Crystal record: Ca2ZrMnBi4 (P-4m2)

This crystal was built from Ca2HfMnBi4 (P-4m2; itself made from CaMnBi2 by substitution) by replacing Hf by Zr.

VASP relaxed the cell in PBEsol, with PBE PAW potentials (Ca_sv, Mn_pv, Zr_sv, Bi_d), a 500 eV cutoff, Gaussian smearing of 0.1 eV. That geometry also served for r2SCAN (VASP). A copy was also relaxed with the machine-learned potential PET-OMat-S.

Computing times, on virtual CPUs of a shared server
Method | k-points | One run
PBEsol (VASP) | 9×9×4 | 2.9 min on 12 CPUs
r2SCAN (VASP) | 9×9×4 | 8 min on 12 CPUs
PET-OMat-S | n/a | under 1 s on 1 CPU
One run is the wall time to compute the 8-atom cell from scratch, at fixed geometry with those k-points, plus any analysis of its bands, orbitals and charges, which differs between methods.

The density of states is a broadened average over interpolated bands, and can be 20% or more from the value at the Fermi level itself. The formation energy's elemental references include antiferromagnetic fcc Mn. The spins were started parallel, and another order may lie lower.

The crystal is tetragonal (P-4m2). Its primitive cell in fractional coordinates:
a, b, c = 4.426, 4.426, 11.087 Å; α, β, γ = 90°, 90°, 90°
Ca 0 0.5 0.7316
Ca 0.5 0 0.2684
Mn 0 0 0
Zr 0.5 0.5 0
Bi 0 0 0.5
Bi 0.5 0.5 0.5
Bi 0 0.5 0.1704
Bi 0.5 0 0.8296

Formation energy (eV/atom): PBEsol gives −0.394, PET-OMat-S gives −0.351
Spin moment per atom (μB): PBEsol gives 0.36, r2SCAN gives 0.36
Volume per atom (Å³): PBEsol gives 27.15, PET-OMat-S gives 28.62
Density of states at E_F (states/eV per atom): PBEsol gives 0.55, r2SCAN gives 0.43

It has no band gap in PBEsol, and the states at the Fermi level are mainly Mn d, Bi p and Zr d.

At 0 K, PET-OMat-S finds a vibration that is very soft or unstable.